Crystal record: Mg2CuSn (P4/mmm)

Mg2CuSn was built from Mg2AuSn (P4/mmm) by replacing Au by Cu.

How was it computed?
We optimised the atoms and lattice with plane-wave r2SCAN, keeping the symmetry. For comparison we relaxed it with the hybrid HSE06.

Computing times, on virtual CPUs of a shared AMD EPYC server
Method | k-points | One run
r2SCAN | 12×12×5 | 30 s on 1 CPU
r2SCAN+SOC | 12×12×5 | 41 s on 1 CPU
HSE06 | 10×10×4 | 36 s on 4 CPUs
One run is the wall time to compute the 4-atom cell from scratch, at fixed geometry with those k-points, plus any analysis of its bands, orbitals and charges, which differs between methods.

The plasma energy is the unscreened one, from the bands' slopes on the Fermi surface, which was sampled on a fine grid of its own, and not on the k-mesh. It is not the plasmon's energy, which is shifted by transitions between bands. Among metals that have been measured, Drude fits to optical data mostly come within 10% of such values for simple and noble metals. They are up to about 40% lower for transition metals and their compounds, and lower still for strongly correlated ones. The mean over directions is a root mean square. The resistivity is only the part that phonons cause in a perfect, ordered crystal, by the Boltzmann equation with harmonic phonons and no thermal expansion. In tests, half of 74 compounds measured 1.1 to 2 times r2SCAN's value, or 1.2 to 2.1 times PBEsol's, in part from their defects. A quarter measured more, carbides often several times as much, and a few about a third less than was computed. The mean over directions is the inverse of the mean conductivity, and is near a polycrystal's value. HSE06 tends to make a metal's bands too wide and its moments too large, so a GGA is often nearer to measurement.

Where are the atoms?
data_Mg2CuSn
_symmetry_space_group_name_H-M 'P4/mmm'
_symmetry_Int_Tables_number 123
_cell_length_a 3.227
_cell_length_b 3.227
_cell_length_c 7.403
_cell_angle_alpha 90
_cell_angle_beta 90
_cell_angle_gamma 90
loop_
_atom_site_label
_atom_site_fract_x
_atom_site_fract_y
_atom_site_fract_z
Mg1 0 0 0.2019
Sn1 0.5 0.5 0.5
Cu1 0.5 0.5 0

What does the calculation predict?
Method | Formation energy (eV/atom) | Volume per atom (Å³) | Resistivity from phonons at 300 K (mean over directions), in μΩ cm | Drude plasma energy (mean over directions), in eV
r2SCAN | −0.048 | 19.27 | 8.39 | 8.74
HSE06 | −0.068 | 19.56 | n/a | n/a

It has no band gap in r2SCAN. It has none in HSE06 either.

What is known of its stability?
At 0 K, r2SCAN finds no imaginary vibration in a supercell of 128 atoms, though HSE06 finds almost no stiffness against one strain.